Monoclinic ZrTi7Se8 from first principles

ZrTi7Se8 was derived from TiSe (Pnma) by replacing 12.5% of the Ti by Zr in an ordered pattern.

We optimised the atoms and lattice with plane-wave r2SCAN in VASP, keeping the symmetry. For comparison we relaxed it with PBEsol (Quantum ESPRESSO) and the machine-learned potential PET-MAD-S 1.6.

Computing times, on virtual CPUs of a shared Intel Xeon server
Method | k-points | One run
r2SCAN (VASP) | 5×5×5 | not given
PBEsol (Quantum ESPRESSO) | 5×5×5 | 6.6 min on 8 CPUs
PET-MAD-S 1.6 | n/a | under 1 s on 1 CPU
One run is the wall time to compute the 16-atom cell from scratch, at fixed geometry with those k-points, plus any analysis of its bands, orbitals and charges, which differs between methods.

The density of states is a broadened average over interpolated bands, and can be 20% or more from the value at the Fermi level itself.

Property | r2SCAN | PBEsol | PET-MAD-S 1.6
Formation energy (eV/atom) | −1.282 | −1.224 | −1.286
Volume per atom (Å³) | 17.97 | 17.24 | 17.96
Bulk modulus (GPa) | n/a | n/a | 97
Density of states within 0.4 eV of E_F (states/eV per atom) | 0.55 | 0.60 | n/a

It has no band gap in r2SCAN, and the states at the Fermi level are mainly Ti d. The tight-binding model GFN1-xTB disagrees on the density of states within 0.4 eV of E_F, giving 3.15 states/eV per atom.

At 0 K, PET-MAD-S 1.6 finds no imaginary vibration in a supercell of 32 atoms. Its r2SCAN energy of mixing from TiSe and ZrSe in the Pnma structure is +8 meV/atom.

The crystal is monoclinic (Cm). Its primitive cell in POSCAR format:
ZrTi7Se8
1.0
0 6.9807 0
0.0145 -3.4903 -6.2812
-6.5579 3.4903 0.015
Zr Ti Se
1 7 8
Direct
0.0282 0.7999 0.9936
0.5326 0.8097 0.9945
0.4715 0.1935 0.0054
0.9667 0.1935 0.0054
0.2781 0.3082 0.5065
0.7736 0.3082 0.5065
0.2224 0.6922 0.4975
0.7217 0.6887 0.4952
0.9421 0.4126 0.7784
0.442 0.4188 0.7847
0.5484 0.5784 0.2222
0.0578 0.5784 0.2222
0.4865 0.9227 0.7094
0.9768 0.9227 0.7094
0.027 0.0896 0.2857
0.5247 0.0827 0.2834